Relaxed structures: Sc2GaAlO6

One point defect at a time was put into Sc2GaAlO6: Al-on-Sc antisite (site 1 of 2); Sc-on-Ga antisite. The perfect cell has 40 atoms. Its lattice was held, and the atoms relaxed.

Sc2GaAlO6 (R3), relaxed in PBE (VASP):
{"group": "R3", "cell": {"a": 5.151, "c": 13.909}, "sites": [["Al", "3a", 0, 0, 0.6518], ["Ga", "3a", 0, 0, 0.3521], ["O", "9b", 0.0103, 0.6375, 0.9193], ["O", "9b", 0.0422, 0.3667, 0.4113], ["Sc", "3a", 0, 0, 0.1419], ["Sc", "3a", 0, 0, 0.8626]]}

A neutral Al-on-Sc antisite (site 1 of 2) in Sc2GaAlO6 (R3), 40-atom cell, relaxed in PBE (VASP):
{"group": "R3", "cell": {"a": 10.302, "c": 13.909}, "sites": [["Al", "3a", 0, 0, 0.1447], ["Al", "3a", 0, 0, 0.6508], ["Al", "9b", 0.0001, 0.4993, 0.6509], ["Ga", "3a", 0, 0, 0.3502], ["Ga", "9b", 0.1687, 0.3377, 0.6877], ["O", "9b", 0.0017, 0.3543, 0.7427], ["O", "9b", 0.0064, 0.8543, 0.7454], ["O", "9b", 0.0143, 0.8419, 0.0818], ["O", "9b", 0.0166, 0.1715, 0.5853], ["O", "9b", 0.0221, 0.673, 0.5885], ["O", "9b", 0.1501, 0.4796, 0.5848], ["O", "9b", 0.157, 0.0179, 0.2481], ["O", "9b", 0.1687, 0.6887, 0.0769], ["Sc", "3a", 0, 0, 0.8629], ["Sc", "9b", 0.001, 0.4994, 0.143], ["Sc", "9b", 0.0057, 0.5041, 0.862]]}

A neutral Sc-on-Ga antisite in Sc2GaAlO6 (R3), 40-atom cell, relaxed in PBE (VASP):
{"group": "R3", "cell": {"a": 10.302, "c": 13.909}, "sites": [["Al", "3a", 0, 0, 0.6516], ["Al", "9b", 0.0031, 0.5021, 0.6515], ["Ga", "9b", 0.0003, 0.4998, 0.3525], ["O", "9b", 0.0034, 0.3541, 0.7438], ["O", "9b", 0.0056, 0.8555, 0.7446], ["O", "9b", 0.0152, 0.8307, 0.0769], ["O", "9b", 0.0188, 0.1712, 0.5853], ["O", "9b", 0.0205, 0.6724, 0.5863], ["O", "9b", 0.153, 0.4807, 0.5856], ["O", "9b", 0.1627, 0.6887, 0.0802], ["O", "9b", 0.1652, 0.0184, 0.251], ["Sc", "3a", 0, 0, 0.1405], ["Sc", "3a", 0, 0, 0.3551], ["Sc", "3a", 0, 0, 0.8625], ["Sc", "9b", 0.0016, 0.5011, 0.8625], ["Sc", "9b", 0.1678, 0.832, 0.4764]]}
